Relaxed structures: Al3P2As

In Al3P2As, one Al atom in 15 (next to 1 As and 3 P) was replaced by Ga or Pb. All runs used one cell of 30 atoms, in which the atoms and the lattice relaxed.

Ga substituting for Al (next to 1 As and 3 P) in Al3P2As (Imm2), 1 in 15, relaxed in LDA (VASP):
30
Lattice="5.8399 -5.8403 2.7532 -5.8399 -5.8402 -2.7529 7.7865 0.0001 -5.506" pbc="T T T"
As 1.948 -5.842 -6.887
Al 0 -5.838 -5.445
Al 3.897 -5.841 -5.444
Al 7.784 -5.841 -5.441
P 0.003 -7.797 -4.127
P 3.903 -7.796 -4.123
P 7.778 -7.796 -4.122
P 0 -3.878 -4.131
P 3.892 -3.884 -4.126
P 7.789 -3.882 -4.125
Al -1.944 -7.836 -2.783
Al 1.952 -7.837 -2.784
Ga 5.84 -7.836 -2.78
Al 9.728 -7.836 -2.782
Al -1.947 -3.842 -2.787
Al 1.945 -3.844 -2.784
Al 5.84 -3.845 -2.785
Al 9.737 -3.843 -2.781
P 1.944 -9.724 -1.373
As -1.944 -5.839 -1.385
As 1.943 -5.841 -1.384
As 5.84 -5.843 -1.385
As 9.733 -5.84 -1.383
P 1.947 -1.957 -1.373
Al -0.002 -9.685 -0.026
Al -0.002 -1.995 -0.032
Al 3.891 -5.843 0.058
Al 7.786 -5.842 0.061
P 3.889 -7.797 1.379
P 3.895 -3.886 1.378

Pb substituting for Al (next to 1 As and 3 P) in Al3P2As (Imm2), 1 in 15, relaxed in LDA (VASP):
30
Lattice="5.8974 -5.8883 2.7792 -5.8993 -5.8857 -2.7696 7.8656 0.0058 -5.5512" pbc="T T T"
As 1.938 -5.856 -6.966
Al -0.003 -5.925 -5.486
Al 3.88 -5.856 -5.512
P 3.686 -7.845 -4.288
P 8.097 -7.844 -4.314
P 3.938 -3.9 -4.172
P 7.843 -3.928 -4.186
P -0.049 -7.863 -4.144
P 0.007 -4.129 -3.989
Al -2.003 -7.902 -2.804
Al 1.893 -7.902 -2.785
Pb 5.899 -7.891 -2.796
Al 9.907 -7.891 -2.813
Al 2.014 -3.893 -2.779
Al 9.782 -3.89 -2.827
Al 5.895 -3.834 -2.823
Al -1.98 -3.901 -2.741
P 2.005 -9.803 -1.372
As -2 -5.92 -1.361
As 2.011 -5.891 -1.388
As 9.841 -5.888 -1.401
P 1.962 -1.972 -1.397
As 5.903 -5.665 -1.235
Al 0.016 -9.778 -0.081
Al 0.019 -5.865 0.002
Al 0.031 -2.008 -0.019
Al 3.913 -5.871 0.13
Al 7.917 -5.875 0.088
P 3.994 -7.862 1.407
P 3.899 -3.888 1.42
